Relaxed structures: NaLiTa2S4

In NaLiTa2S4, every Li atom was replaced by K, Rb or Cs. Each began in the structure of NaLiTa2S4, and the atoms and the lattice relaxed within its symmetry.

NaLiTa2S4 (P-3m1), relaxed in r2SCAN (VASP):
{"group": "P-3m1", "cell": {"a": 3.369, "c": 13.531}, "sites": [["Li", "1b", 0, 0, 0.5], ["Na", "1a", 0, 0, 0], ["S", "2d", "1/3", "2/3", 0.1471], ["S", "2d", "1/3", "2/3", 0.3783], ["Ta", "2c", 0, 0, 0.2625]]}

NaLiTa2S4 (P-3m1), relaxed in PBEsol (VASP):
{"group": "P-3m1", "cell": {"a": 3.337, "c": 13.527}, "sites": [["Li", "1b", 0, 0, 0.5], ["Na", "1a", 0, 0, 0], ["S", "2d", "1/3", "2/3", 0.1487], ["S", "2d", "1/3", "2/3", 0.3791], ["Ta", "2c", 0, 0, 0.2637]]}

NaLiTa2S4 (P-3m1), relaxed in TPSS (VASP):
{"group": "P-3m1", "cell": {"a": 3.363, "c": 13.675}, "sites": [["Li", "1b", 0, 0, 0.5], ["Na", "1a", 0, 0, 0], ["S", "2d", "1/3", "2/3", 0.1484], ["S", "2d", "1/3", "2/3", 0.3794], ["Ta", "2c", 0, 0, 0.2637]]}

NaKTa2S4 (P-3m1), relaxed in PBEsol (VASP):
{"group": "P-3m1", "cell": {"a": 3.38, "c": 14.842}, "sites": [["K", "1b", 0, 0, 0.5], ["Na", "1a", 0, 0, 0], ["S", "2d", "1/3", "2/3", 0.1349], ["S", "2d", "1/3", "2/3", 0.3422], ["Ta", "2c", 0, 0, 0.2387]]}

NaRbTa2S4 (P-3m1), relaxed in PBEsol (VASP):
{"group": "P-3m1", "cell": {"a": 3.392, "c": 15.114}, "sites": [["Na", "1a", 0, 0, 0], ["Rb", "1b", 0, 0, 0.5], ["S", "2d", "1/3", "2/3", 0.1322], ["S", "2d", "1/3", "2/3", 0.3352], ["Ta", "2c", 0, 0, 0.234]]}

NaRbTa2S4 (P-3m1), relaxed in TPSS (VASP):
{"group": "P-3m1", "cell": {"a": 3.425, "c": 15.288}, "sites": [["Na", "1a", 0, 0, 0], ["Rb", "1b", 0, 0, 0.5], ["S", "2d", "1/3", "2/3", 0.1318], ["S", "2d", "1/3", "2/3", 0.335], ["Ta", "2c", 0, 0, 0.2337]]}

NaCsTa2S4 (P-3m1), relaxed in PBEsol (VASP):
{"group": "P-3m1", "cell": {"a": 3.412, "c": 15.428}, "sites": [["Cs", "1b", 0, 0, 0.5], ["Na", "1a", 0, 0, 0], ["S", "2d", "1/3", "2/3", 0.1292], ["S", "2d", "1/3", "2/3", 0.3268], ["Ta", "2c", 0, 0, 0.2283]]}
